Relaxed structures: GeBi2Te4

Biaxial strain was applied to a sheet of GeBi2Te4 in its plane. Positive strain is tensile. Only the atoms relaxed in the strained cells.

A sheet of GeBi2Te4, -1.6% biaxial strain in its plane, relaxed in PBEsol:
7
Lattice="4.1957 0 0 -2.0978 3.6336 0 0 0 24.3546" pbc="T T F"
Te 0 0 6.5
Bi 2.098 1.211 8.293
Te 0 2.422 10.401
Bi 0 0 12.507
Te 2.098 1.211 14.337
Ge 0 2.422 16.384
Te 0 0 17.781

A sheet of GeBi2Te4, -0.8% biaxial strain in its plane, relaxed in PBEsol:
7
Lattice="4.2298 0 0 -2.1149 3.6631 0 0 0 24.3546" pbc="T T F"
Te 0 0 6.544
Bi 2.115 1.221 8.321
Te 0 2.442 10.413
Bi 0 0 12.505
Te 2.115 1.221 14.317
Ge 0 2.442 16.36
Te 0 0 17.742

A sheet of GeBi2Te4, +0.8% biaxial strain in its plane, relaxed in PBEsol:
7
Lattice="4.298 0 0 -2.149 3.7222 0 0 0 24.3546" pbc="T T F"
Te 0 0 6.633
Bi 2.149 1.241 8.377
Te 0 2.481 10.438
Bi 0 0 12.501
Te 2.149 1.241 14.278
Ge 0 2.481 16.309
Te 0 0 17.665

A sheet of GeBi2Te4, +1.6% biaxial strain in its plane, relaxed in PBEsol:
7
Lattice="4.3321 0 0 -2.1661 3.7517 0 0 0 24.3546" pbc="T T F"
Te 0 0 6.678
Bi 2.166 1.251 8.405
Te 0 2.501 10.451
Bi 0 0 12.499
Te 2.166 1.251 14.258
Ge 0 2.501 16.284
Te 0 0 17.627
